Relaxed structures: SrSnZr2O6

In SrSnZr2O6, every Zr atom was replaced by Ti or Hf. Each began in the structure of SrSnZr2O6, and the atoms and the lattice relaxed within its symmetry.

SrSnZr2O6 (P4/mmm), unstable to distortion according to a learned potential, relaxed in PBEsol (GPAW):
{"group": "P4/mmm", "cell": {"a": 4.121, "c": 8.249}, "sites": [["O", "1c", 0.5, 0.5, 0], ["O", "1d", 0.5, 0.5, 0.5], ["O", "4i", 0, 0.5, 0.2445], ["Sn", "1b", 0, 0, 0.5], ["Sr", "1a", 0, 0, 0], ["Zr", "2h", 0.5, 0.5, 0.2498]]}

SrSnTi2O6 (P4/mmm), unstable to distortion according to a learned potential, relaxed in PBEsol (GPAW):
{"group": "P4/mmm", "cell": {"a": 3.901, "c": 7.808}, "sites": [["O", "1c", 0.5, 0.5, 0], ["O", "1d", 0.5, 0.5, 0.5], ["O", "4i", 0, 0.5, 0.2469], ["Sn", "1b", 0, 0, 0.5], ["Sr", "1a", 0, 0, 0], ["Ti", "2h", 0.5, 0.5, 0.2496]]}

SrSnTi2O6 (P4/mmm), held on the lattice of SrSnZr2O6, relaxed in PBEsol (GPAW):
{"group": "P4/mmm", "cell": {"a": 4.121, "c": 8.249}, "sites": [["O", "1c", 0.5, 0.5, 0], ["O", "1d", 0.5, 0.5, 0.5], ["O", "4i", 0, 0.5, 0.2476], ["Sn", "1b", 0, 0, 0.5], ["Sr", "1a", 0, 0, 0], ["Ti", "2h", 0.5, 0.5, 0.2499]]}
